Relaxed structures from a DFT study of Br on N's site in BN (P63/mmc)

They can include metastable forms and reference structures, such as a clean host or a free molecule. Learned potentials proposed many of the starting structures, and made any amorphous part.

A periodic cell (B48BrN47, charge -2), relaxed in DD-RSH-CAM:
96
Lattice="3.7508 -6.4965 6.5286 -7.5016 0 6.5286 -5.001 -8.662 0" pbc="T T T"
N -3.756 -7.955 1.199
B -5.008 -7.213 1.194
N -2.506 -5.777 1.228
B -3.768 -5.054 1.177
B -1.261 -5.066 1.448
N -1.256 -3.619 1.51
B -2.503 -2.901 1.497
N -0.002 -1.448 1.504
B -1.247 -0.725 1.493
B 0.003 -2.899 1.55
N -2.495 -1.455 1.572
Br -4.231 -6.157 3.562
B -3.733 -12.238 4.838
N -2.502 -11.499 4.812
N 1.278 -5.04 4.818
N -4.966 -11.486 4.904
B -7.503 -10.125 4.927
N -8.792 -9.463 4.906
N -6.275 -9.356 4.899
B -8.845 -8.018 4.86
B -6.365 -7.904 4.924
N -7.643 -7.292 4.925
B 0.04 -5.76 4.942
B -4.988 -10.017 4.977
B -2.513 -10.035 4.974
N -1.237 -9.354 4.974
N 0.043 -7.211 4.975
B -7.548 -5.851 5.029
B -1.198 -3.577 5.011
N -2.463 -2.892 5.038
B -5.011 -1.571 4.979
N -3.749 -9.26 5.132
N -1.177 -5.022 5.081
B -1.211 -7.909 5.161
B -5.194 -6.74 5.173
B -6.193 -3.834 5.174
N -4.965 -3.016 5.212
N -6.266 -5.291 5.285
B -3.709 -7.772 5.471
N -2.377 -7.175 5.542
B -3.65 -3.643 5.458
B -2.37 -5.698 5.578
N -3.433 -4.9 6.117
N -1.28 -12.26 7.51
B -3.718 -5.041 7.675
B -2.503 -11.555 7.837
B -10.011 -7.225 7.827
N -2.498 -14.439 7.917
N -0.004 -10.117 7.918
B -3.748 -13.723 8.034
N -3.751 -12.277 8
N -2.498 -10.119 8.031
B -11.257 -9.378 7.963
N -8.77 -7.936 8.037
B -5.006 -11.556 8.129
N -10.015 -10.091 8.124
B -8.763 -9.378 8.128
B -3.749 -9.389 8.147
B -1.248 -9.394 8.065
B -7.513 -7.219 8.108
B -5.002 -7.2 8.133
N -7.521 -5.781 8.113
N -5.011 -5.782 8.06
B -6.243 -5.071 8.087
N -6.256 -3.612 8.124
N -6.252 -12.276 8.19
B -7.521 -11.548 8.209
N -7.509 -10.094 8.213
N -5.005 -10.109 8.165
B -6.258 -9.377 8.194
N -3.749 -7.952 8.204
N -1.236 -7.964 8.242
N -6.262 -7.938 8.177
B -2.49 -7.218 8.225
B 0.006 -7.232 8.183
N -2.479 -5.797 8.215
N 0.015 -5.786 8.19
B -1.256 -5.071 8.216
N -3.758 -3.582 8.177
B -4.995 -2.887 8.156
B -7.539 -14.501 11.31
N -6.315 -13.765 11.318
N -8.765 -13.736 11.285
B -8.767 -12.27 11.3
B -6.28 -12.311 11.323
N -7.514 -11.556 11.297
B -4.992 -5.802 11.313
N -5.032 -11.599 11.403
B -4.991 -10.163 11.425
B -7.503 -10.107 11.382
N -6.238 -9.408 11.393
B -6.23 -7.961 11.409
B -3.731 -8.046 11.413
N -4.973 -7.267 11.363
N -2.502 -7.306 11.392
N -3.707 -9.508 11.498

A periodic cell (B48BrN47, charge +1, net moment 1 μB), relaxed in HSE06:
96
Lattice="3.7508 -6.4965 6.5286 -7.5016 0 6.5286 -5.001 -8.662 0" pbc="T T T"
N -6.258 -7.942 1.498
N -2.505 -1.446 1.539
B -1.252 -0.725 1.517
B -3.749 -9.384 1.576
N -3.749 -7.94 1.572
B -5.003 -7.22 1.55
B -2.498 -7.219 1.616
N -5.003 -5.775 1.568
N -2.498 -5.776 1.609
B -3.751 -5.054 1.582
B -1.246 -5.055 1.645
N -3.752 -3.61 1.591
N -1.248 -3.613 1.596
B -2.5 -2.889 1.569
B 0.002 -2.89 1.605
N 0.001 -1.446 1.552
B -6.354 -7.987 4.332
N -6.258 -9.403 4.539
N -7.534 -7.207 4.562
B -7.512 -10.106 4.694
B -5.013 -10.126 4.676
N -3.737 -9.421 4.729
B -8.773 -7.937 4.741
B -7.532 -5.771 4.707
N -6.279 -5.021 4.742
N -3.738 -5.031 4.744
N -5.004 -11.552 4.796
B -2.471 -10.14 4.786
N -8.754 -9.38 4.766
N -1.24 -9.392 4.837
B -1.21 -7.953 4.813
N -2.469 -7.219 4.767
B -2.482 -5.766 4.796
N -1.25 -5.052 4.841
B -6.266 -3.567 4.8
B -3.747 -3.575 4.752
B -1.252 -3.608 4.798
N -5.002 -2.874 4.806
N -2.499 -2.881 4.764
B -5.004 -1.429 4.846
B -3.751 -12.276 4.868
N -2.495 -11.564 4.854
B -3.59 -8.045 4.882
N 0.012 -7.219 4.898
B 0.006 -5.775 4.897
B -5.014 -5.588 4.875
N 1.247 -5.051 4.932
Br -4.998 -7.214 6.014
B -3.757 -13.714 8.059
N -3.754 -12.268 8.101
B -2.502 -11.548 8.124
B -0.004 -7.22 8.111
N -0.007 -5.775 8.094
N -6.252 -12.271 8.168
B -7.5 -11.549 8.209
B -5.002 -11.547 8.171
N -9.999 -10.106 8.153
N -7.498 -10.104 8.236
N -2.503 -10.104 8.206
B -8.749 -9.384 8.203
B -1.25 -9.384 8.176
N -8.747 -7.94 8.22
N -1.255 -7.94 8.198
B -1.254 -5.053 8.174
N -6.249 -3.612 8.22
N -3.75 -3.611 8.244
B -4.999 -2.887 8.208
N -5.001 -10.101 8.282
N -7.496 -5.777 8.288
N -2.504 -5.776 8.292
B -6.253 -9.385 8.358
B -3.747 -9.386 8.351
B -7.502 -7.22 8.354
B -2.496 -7.22 8.354
B -6.25 -5.048 8.363
B -3.749 -5.048 8.372
N -6.254 -7.943 8.511
N -3.742 -7.946 8.518
N -5.001 -5.765 8.527
B -4.998 -7.217 8.595
N -6.255 -13.713 11.401
B -8.745 -12.281 11.438
B -6.256 -12.272 11.405
N -7.5 -11.552 11.436
N -5.006 -11.546 11.373
B -7.492 -10.113 11.428
B -5.003 -10.102 11.432
N -3.757 -9.372 11.421
B -7.503 -14.434 11.458
N -8.751 -13.717 11.481
N -6.249 -9.385 11.466
B -6.241 -7.942 11.471
B -3.751 -7.929 11.467
N -4.999 -7.213 11.499
N -2.5 -7.213 11.454
B -5.001 -5.771 11.488

A periodic cell (B48BrN47, charge +1, net moment 1 μB), relaxed in DD-RSH-CAM:
96
Lattice="3.7508 -6.4965 6.5286 -7.5016 0 6.5286 -5.001 -8.662 0" pbc="T T T"
N -6.258 -7.943 1.517
B -1.252 -0.725 1.537
B -3.749 -9.384 1.593
N -3.75 -7.94 1.59
B -5.003 -7.22 1.568
B -2.499 -7.219 1.628
N -5.003 -5.775 1.586
N -2.498 -5.775 1.622
B -3.751 -5.054 1.599
N -3.752 -3.61 1.607
N -1.248 -3.612 1.61
B -2.5 -2.889 1.585
B 0.002 -2.889 1.618
N -2.504 -1.446 1.558
N 0.001 -1.446 1.57
B -1.247 -5.054 1.653
B -6.368 -7.992 4.339
N -6.262 -9.406 4.561
N -7.542 -7.209 4.584
B -7.514 -10.107 4.704
B -5.015 -10.124 4.69
N -3.732 -9.422 4.748
B -8.779 -7.939 4.747
B -7.533 -5.772 4.715
N -3.736 -5.024 4.744
B -3.745 -3.57 4.75
N -5.004 -11.552 4.796
N -2.494 -11.566 4.849
B -2.469 -10.144 4.79
N -8.758 -9.381 4.769
N -1.238 -9.394 4.833
B -1.202 -7.955 4.806
N -2.458 -7.22 4.772
B -2.482 -5.764 4.794
N -1.249 -5.053 4.831
N -6.28 -5.017 4.751
B -6.27 -3.565 4.794
B -1.252 -3.607 4.794
N -5.004 -2.875 4.8
N -2.499 -2.879 4.767
B -5.007 -1.431 4.837
B -3.751 -12.276 4.858
B -3.569 -8.052 4.899
N 0.016 -7.218 4.878
B 0.008 -5.775 4.878
B -5.012 -5.569 4.885
N 1.248 -5.051 4.91
Br -4.994 -7.213 5.989
B -3.756 -13.714 8.079
N -3.753 -12.269 8.119
B -2.502 -11.549 8.139
B -0.003 -7.219 8.126
N -0.006 -5.776 8.111
N -6.252 -12.271 8.179
B -7.5 -11.549 8.216
B -5.002 -11.548 8.181
N -10 -10.106 8.168
N -7.499 -10.104 8.24
N -2.502 -10.105 8.213
B -8.75 -9.384 8.21
B -1.25 -9.384 8.185
N -8.748 -7.94 8.225
N -1.254 -7.94 8.204
B -1.253 -5.053 8.184
N -6.249 -3.611 8.225
N -3.75 -3.61 8.248
B -4.999 -2.887 8.216
N -5.001 -10.102 8.28
B -6.253 -9.385 8.348
B -3.747 -9.387 8.344
B -7.503 -7.219 8.343
B -2.496 -7.22 8.346
N -7.497 -5.776 8.283
N -2.504 -5.776 8.289
B -6.251 -5.048 8.355
B -3.749 -5.048 8.364
N -6.254 -7.942 8.484
N -3.743 -7.945 8.493
N -5.001 -5.766 8.503
B -4.998 -7.217 8.566
B -7.506 -14.436 11.44
N -6.26 -13.714 11.392
B -8.745 -12.282 11.425
B -6.258 -12.274 11.395
N -7.5 -11.553 11.422
N -5.008 -11.547 11.367
B -7.491 -10.115 11.415
B -5.003 -10.103 11.415
N -6.247 -9.387 11.444
N -3.76 -9.368 11.404
B -6.239 -7.944 11.446
B -3.753 -7.927 11.443
N -2.502 -7.214 11.434
N -8.751 -13.717 11.458
N -5.001 -7.212 11.469
B -5.001 -5.771 11.462

A periodic cell (B48BrN47, charge -1, atomic moments summing to 0.6 μB), relaxed in r2SCAN+rVV10:
96
Lattice="3.7508 -6.4965 6.5286 -7.5016 0 6.5286 -5.001 -8.662 0" pbc="T T T"
N -3.729 -7.951 1.112
B -4.999 -7.218 1.098
B -3.755 -5.05 1.336
B -1.254 -0.716 1.339
N -2.506 -5.778 1.435
N 0 -1.437 1.427
N -3.75 -3.613 1.522
N -2.496 -1.441 1.519
B -1.259 -5.057 1.606
N -1.252 -3.608 1.604
B -2.5 -2.886 1.563
B -0.002 -2.878 1.592
Br -5.002 -7.133 3.55
B -3.763 -12.308 4.821
N -2.513 -11.574 4.801
N 1.228 -5.085 4.803
N -5.018 -11.615 4.893
B -0.037 -5.8 4.926
B -4.976 -1.407 4.902
B -7.474 -10.094 5.037
B -2.533 -10.133 4.968
N -8.717 -9.355 4.987
N -1.288 -9.395 4.981
N -0.068 -7.24 4.975
N -1.292 -5.094 5.012
B -6.26 -3.552 5.018
B -1.276 -3.649 4.957
N -2.495 -2.878 4.981
N -4.996 -2.844 4.969
B -5.01 -10.19 5.071
B -8.645 -7.908 5.053
B -1.361 -7.948 5.104
B -3.748 -3.574 5.06
N -3.78 -9.463 5.152
N -6.219 -9.431 5.175
B -7.465 -5.763 5.176
B -2.558 -5.799 5.221
N -6.271 -4.96 5.224
N -7.375 -7.208 5.29
N -2.634 -7.247 5.331
N -3.752 -4.989 5.26
B -5.985 -7.983 5.364
B -3.999 -8.022 5.372
B -5.022 -5.654 5.36
N -2.519 -14.447 7.629
N -1.25 -12.245 7.618
B -3.749 -13.721 7.867
B -2.493 -11.546 7.879
B -11.247 -9.378 7.888
B -10.004 -7.226 7.901
N -3.745 -12.273 7.952
B -4.991 -11.554 8.14
N -10.008 -10.102 8.093
N -2.495 -10.114 8.111
B -1.247 -9.387 8.129
N -8.764 -7.94 8.133
B 0.004 -7.219 8.114
N 0.007 -5.774 8.073
N -6.246 -12.273 8.198
B -7.5 -11.549 8.24
N -7.505 -10.106 8.243
N -4.997 -10.113 8.245
B -8.756 -9.382 8.158
B -3.745 -9.39 8.232
N -1.243 -7.944 8.219
B -7.51 -7.22 8.239
B -1.244 -5.055 8.19
N -6.257 -3.603 8.222
B -5.005 -2.882 8.203
B -6.25 -9.386 8.276
N -6.259 -7.943 8.326
N -3.747 -7.947 8.325
B -5.003 -7.221 8.31
B -2.498 -7.222 8.272
N -7.512 -5.774 8.254
N -5.005 -5.772 8.34
N -2.496 -5.775 8.281
B -6.257 -5.051 8.283
B -3.752 -5.053 8.298
N -3.753 -3.606 8.262
B -7.46 -14.422 11.335
N -8.737 -13.719 11.281
B -8.751 -12.276 11.31
N -7.496 -11.549 11.333
N -5.028 -7.218 11.339
N -2.489 -7.2 11.34
B -5.006 -5.78 11.312
N -6.187 -13.704 11.409
B -6.228 -12.263 11.406
B -7.527 -10.104 11.412
B -5.002 -10.098 11.444
N -6.269 -9.385 11.419
N -3.763 -9.348 11.429
B -6.295 -7.942 11.414
B -3.759 -7.914 11.351
N -4.98 -11.544 11.502
